Relaxed structures: ZrTaSn2S8

Biaxial strain was applied to ZrTaSn2S8 in the (100) plane. Positive strain is tensile. Indices refer to the conventional cell of the ordered crystal (P2/m). The atoms and the rest of the lattice relaxed, so that the only stress is the imposed one.

ZrTaSn2S8 (P2/m), -1.2% biaxial strain in the (100) plane, relaxed in r2SCAN+D3(BJ) (VASP):
{"group": "P2/m", "cell": {"a": 8.622, "b": 3.54, "c": 8.775, "beta": 95.67}, "sites": [["S", "2m", 0.2047, 0, 0.5382], ["S", "2m", 0.2776, 0, 0.9592], ["S", "2n", 0.0473, 0.5, 0.1971], ["S", "2n", 0.4569, 0.5, 0.2909], ["Sn", "2n", 0.2489, 0.5, 0.7443], ["Ta", "1a", 0, 0, 0], ["Zr", "1g", 0.5, 0, 0.5]]}

ZrTaSn2S8 (P2/m), -1.2% biaxial strain in the (100) plane, relaxed in rev-vdW-DF2 (VASP):
{"group": "P2/m", "cell": {"a": 8.615, "b": 3.545, "c": 8.759, "beta": 96.61}, "sites": [["S", "2m", 0.2035, 0, 0.5332], ["S", "2m", 0.2793, 0, 0.9639], ["S", "2n", 0.0507, 0.5, 0.1984], ["S", "2n", 0.4523, 0.5, 0.2894], ["Sn", "2n", 0.2503, 0.5, 0.744], ["Ta", "1a", 0, 0, 0], ["Zr", "1g", 0.5, 0, 0.5]]}

ZrTaSn2S8 (P2/m), -1.2% biaxial strain in the (100) plane, relaxed in SCAN+rVV10 (VASP):
{"group": "P2/m", "cell": {"a": 8.633, "b": 3.546, "c": 8.796, "beta": 95.54}, "sites": [["S", "2m", 0.2054, 0, 0.5408], ["S", "2m", 0.2773, 0, 0.9612], ["S", "2n", 0.0463, 0.5, 0.1957], ["S", "2n", 0.4568, 0.5, 0.2915], ["Sn", "2n", 0.2492, 0.5, 0.7469], ["Ta", "1a", 0, 0, 0], ["Zr", "1g", 0.5, 0, 0.5]]}

ZrTaSn2S8 (P2/m), +1.2% biaxial strain in the (100) plane, relaxed in r2SCAN+D3(BJ) (VASP):
{"group": "P2/m", "cell": {"a": 8.578, "b": 3.626, "c": 8.833, "beta": 95.19}, "sites": [["S", "2m", 0.039, 0, 0.7295], ["S", "2m", 0.4661, 0, 0.7898], ["S", "2n", 0.1994, 0.5, 0.0418], ["S", "2n", 0.2886, 0.5, 0.4642], ["Sn", "2n", 0.2574, 0.5, 0.7527], ["Ta", "1a", 0, 0, 0], ["Zr", "1g", 0.5, 0, 0.5]]}

ZrTaSn2S8 (P2/m), +1.2% biaxial strain in the (100) plane, relaxed in rev-vdW-DF2 (VASP):
{"group": "P2/m", "cell": {"a": 8.568, "b": 3.631, "c": 8.824, "beta": 96.09}, "sites": [["S", "2m", 0.0349, 0, 0.7279], ["S", "2m", 0.4713, 0, 0.7912], ["S", "2n", 0.2005, 0.5, 0.0454], ["S", "2n", 0.2874, 0.5, 0.4599], ["Sn", "2n", 0.2582, 0.5, 0.752], ["Ta", "1a", 0, 0, 0], ["Zr", "1g", 0.5, 0, 0.5]]}

ZrTaSn2S8 (P2/m), +1.2% biaxial strain in the (100) plane, relaxed in SCAN+rVV10 (VASP):
{"group": "P2/m", "cell": {"a": 8.604, "b": 3.632, "c": 8.844, "beta": 95.1}, "sites": [["S", "2m", 0.0384, 0, 0.7306], ["S", "2m", 0.4649, 0, 0.7888], ["S", "2n", 0.1977, 0.5, 0.0413], ["S", "2n", 0.2896, 0.5, 0.4634], ["Sn", "2n", 0.2563, 0.5, 0.7513], ["Ta", "1a", 0, 0, 0], ["Zr", "1g", 0.5, 0, 0.5]]}

ZrTaSn2S8 (P2/m), +2.4% biaxial strain in the (100) plane, relaxed in r2SCAN+D3(BJ) (VASP):
{"group": "P2/m", "cell": {"a": 8.472, "b": 3.669, "c": 8.939, "beta": 94.87}, "sites": [["S", "2m", 0.0375, 0, 0.7329], ["S", "2m", 0.4682, 0, 0.7867], ["S", "2n", 0.2007, 0.5, 0.0386], ["S", "2n", 0.2873, 0.5, 0.4677], ["Sn", "2n", 0.258, 0.5, 0.7532], ["Ta", "1a", 0, 0, 0], ["Zr", "1g", 0.5, 0, 0.5]]}

ZrTaSn2S8 (P2/m), +2.4% biaxial strain in the (100) plane, relaxed in rev-vdW-DF2 (VASP):
{"group": "P2/m", "cell": {"a": 8.467, "b": 3.674, "c": 8.929, "beta": 95.74}, "sites": [["S", "2m", 0.0336, 0, 0.7313], ["S", "2m", 0.4732, 0, 0.7881], ["S", "2n", 0.2017, 0.5, 0.0423], ["S", "2n", 0.2862, 0.5, 0.4635], ["Sn", "2n", 0.2588, 0.5, 0.7526], ["Ta", "1a", 0, 0, 0], ["Zr", "1g", 0.5, 0, 0.5]]}

ZrTaSn2S8 (P2/m), +2.4% biaxial strain in the (100) plane, relaxed in SCAN+rVV10 (VASP):
{"group": "P2/m", "cell": {"a": 8.523, "b": 3.675, "c": 8.95, "beta": 94.59}, "sites": [["S", "2m", 0.0391, 0, 0.7346], ["S", "2m", 0.468, 0, 0.7867], ["S", "2n", 0.1983, 0.5, 0.0394], ["S", "2n", 0.2889, 0.5, 0.469], ["Sn", "2n", 0.2588, 0.5, 0.7545], ["Ta", "1a", 0, 0, 0], ["Zr", "1g", 0.5, 0, 0.5]]}

ZrTaSn2S8 (P2/m), +2.4% biaxial strain in the (100) plane, other dimensions held, relaxed in r2SCAN+D3(BJ) (VASP):
{"group": "P2/m", "cell": {"a": 8.68, "b": 3.669, "c": 8.937, "beta": 95.61}, "sites": [["S", "2m", 0.0409, 0, 0.7329], ["S", "2m", 0.4637, 0, 0.7875], ["S", "2n", 0.1964, 0.5, 0.0403], ["S", "2n", 0.2915, 0.5, 0.4671], ["Sn", "2n", 0.2575, 0.5, 0.7531], ["Ta", "1a", 0, 0, 0], ["Zr", "1g", 0.5, 0, 0.5]]}

ZrTaSn2S8 (P2/m), +2.4% biaxial strain in the (100) plane, other dimensions held, relaxed in rev-vdW-DF2 (VASP):
{"group": "P2/m", "cell": {"a": 8.669, "b": 3.674, "c": 8.929, "beta": 96.53}, "sites": [["S", "2m", 0.0366, 0, 0.7313], ["S", "2m", 0.4689, 0, 0.7887], ["S", "2n", 0.1975, 0.5, 0.0439], ["S", "2n", 0.2902, 0.5, 0.4628], ["Sn", "2n", 0.2581, 0.5, 0.7523], ["Ta", "1a", 0, 0, 0], ["Zr", "1g", 0.5, 0, 0.5]]}
